Relaxed structures: BaFCl

Films of BaFCl with (100) faces were cut to different thicknesses. Each has the bulk's composition, and bare surfaces. The in-plane lattice was held at the bulk's, and all atoms relaxed.

The (100) surface of BaFCl (P4/nmm), 4.4 Å film, relaxed in r2SCAN (VASP):
6
Lattice="4.4 0 0 0 7.2287 0 0 0 15.1792" pbc="T T F"
Cl 2.2 4.526 6.158
F 0 0.455 6.569
Ba 2.2 1.623 7.089
Ba 0 5.605 8.09
F 2.2 6.774 8.61
Cl 0 2.703 9.021

The (100) surface of BaFCl (P4/nmm), 4.4 Å film, relaxed in PBEsol (GPAW):
6
Lattice="4.3584 0 0 0 7.1864 0 0 0 15.1792" pbc="T T F"
Cl 2.179 4.481 6.154
F 0 0.462 6.561
Ba 2.179 1.627 7.125
Ba 0 5.559 8.054
F 2.179 6.724 8.619
Cl 0 2.706 9.025

The (100) surface of BaFCl (P4/nmm), 6.5 Å film, relaxed in r2SCAN (VASP):
9
Lattice="4.4 0 0 0 7.2287 0 0 0 17.3584" pbc="T T F"
F 0 0.26 6.431
Ba 2.2 1.446 6.595
Cl 2.2 4.559 6.555
Cl 0 2.475 8.679
Ba 0 5.654 8.679
F 2.2 7.198 8.679
Ba 2.2 1.446 10.763
Cl 2.2 4.559 10.803
F 0 0.26 10.928

The (100) surface of BaFCl (P4/nmm), 6.5 Å film, relaxed in PBEsol (GPAW):
9
Lattice="4.3584 0 0 0 7.1864 0 0 0 17.3584" pbc="T T F"
F 0 0.262 6.412
Ba 2.179 1.456 6.615
Cl 2.179 4.518 6.598
Cl 0 2.46 8.679
Ba 0 5.606 8.679
F 2.179 7.155 8.679
Ba 2.179 1.456 10.743
Cl 2.179 4.518 10.76
F 0 0.262 10.946

The (100) surface of BaFCl (P4/nmm), 8.7 Å film, relaxed in r2SCAN (VASP):
12
Lattice="4.4 0 0 0 7.2287 0 0 0 19.5377" pbc="T T F"
Cl 2.2 4.705 6.442
F 0 0.431 6.461
Ba 2.2 1.644 6.729
Ba 0 5.807 8.47
F 2.2 0.058 8.703
Cl 0 2.579 8.831
Cl 2.2 4.65 10.707
F 0 7.171 10.834
Ba 2.2 1.422 11.068
Ba 0 5.584 12.809
Cl 0 2.524 13.096
F 2.2 6.798 13.076

The (100) surface of BaFCl (P4/nmm), 8.7 Å film, relaxed in PBEsol (GPAW):
12
Lattice="4.3584 0 0 0 7.1864 0 0 0 19.5377" pbc="T T F"
F 0 0.434 6.473
Cl 2.179 4.672 6.478
Ba 2.179 1.657 6.769
Ba 0 5.765 8.472
F 2.179 0.06 8.72
Cl 0 2.578 8.849
Cl 2.179 4.608 10.688
F 0 7.127 10.818
Ba 2.179 1.421 11.066
Ba 0 5.53 12.769
Cl 0 2.515 13.059
F 2.179 6.752 13.064

The (100) surface of BaFCl (P4/nmm), 10.9 Å film, relaxed in r2SCAN (VASP):
15
Lattice="4.4 0 0 0 7.2287 0 0 0 21.7169" pbc="T T F"
F 0 0.308 6.427
Cl 2.2 4.586 6.48
Ba 2.2 1.506 6.628
Ba 0 5.693 8.557
F 2.2 7.192 8.635
Cl 0 2.501 8.745
Ba 2.2 1.386 10.858
Cl 2.2 4.664 10.858
F 0 7.149 10.858
Cl 0 2.501 12.972
F 2.2 7.192 13.082
Ba 0 5.693 13.16
Ba 2.2 1.506 15.089
Cl 2.2 4.586 15.237
F 0 0.308 15.29

The (100) surface of BaFCl (P4/nmm), 10.9 Å film, relaxed in PBEsol (GPAW):
15
Lattice="4.3584 0 0 0 7.1864 0 0 0 21.7169" pbc="T T F"
F 0 0.308 6.436
Cl 2.179 4.548 6.539
Ba 2.179 1.515 6.671
Ba 0 5.648 8.577
F 2.179 7.149 8.657
Cl 0 2.494 8.766
Ba 2.179 1.392 10.858
Cl 2.179 4.619 10.858
F 0 7.104 10.858
Cl 0 2.494 12.951
Ba 0 5.648 13.14
F 2.179 7.149 13.06
Ba 2.179 1.515 15.046
Cl 2.179 4.548 15.178
F 0 0.308 15.281
